Relaxed structures: In3GaSbBi3

The amount of Sn in In3GaSbBi3 was varied, by putting it in place of one In atom (site 2 of 3) in cells of 32 and 16 atoms. In each cell the atoms and the lattice relaxed.

Sn substituting for In (site 2 of 3) in In3GaSbBi3 (Pmm2), 8.33% Sn, relaxed in rev-vdW-DF2 (VASP):
{"group": "Fmm2", "cell": {"a": 9.731, "b": 19.614, "c": 19.518}, "sites": [["Bi", "8b", 0.25, 0.25, 0.102], ["Bi", "8c", 0, 0.124, 0.8995], ["Bi", "8c", 0, 0.1253, 0.6567], ["Bi", "8c", 0, 0.1257, 0.397], ["Bi", "8c", 0, 0.1259, 0.1565], ["Bi", "8d", 0.2494, 0, 0.5994], ["Ga", "16e", 0.2498, 0.1251, 0.2537], ["In", "4a", 0, 0, 0.2506], ["In", "4a", 0, 0, 0.4957], ["In", "4a", 0, 0, 0.752], ["In", "8c", 0, 0.2497, 0.9986], ["In", "8c", 0, 0.2497, 0.7522], ["In", "16e", 0.2468, 0.1266, 0.4991], ["Sb", "8b", 0.25, 0.25, 0.342], ["Sb", "8d", 0.2492, 0, 0.3416], ["Sn", "4a", 0, 0, 0.9991]]}

Sn substituting for In (site 2 of 3) in In3GaSbBi3 (Pmm2), 16.7% Sn, relaxed in rev-vdW-DF2 (VASP):
16
Lattice="-4.8866 4.8839 0 4.8866 4.8839 0 0 -4.8839 -9.7753" pbc="T T T"
Bi -2.45 0 -7.811
Bi 2.45 0 -7.811
Bi 0 -2.424 -6.713
Bi 0 2.424 -6.713
In 0 4.884 -4.871
In 0 0 -4.819
Ga -2.443 2.442 -4.831
Ga 2.443 2.442 -4.831
Sb -2.424 4.884 -3.113
Sb 2.424 4.884 -3.113
Bi 0 2.436 -1.966
Bi 0 7.332 -1.966
Sn 0 0 -0.021
In -2.443 2.442 -0.025
In 2.443 2.442 -0.025
In 0 4.884 -0.022
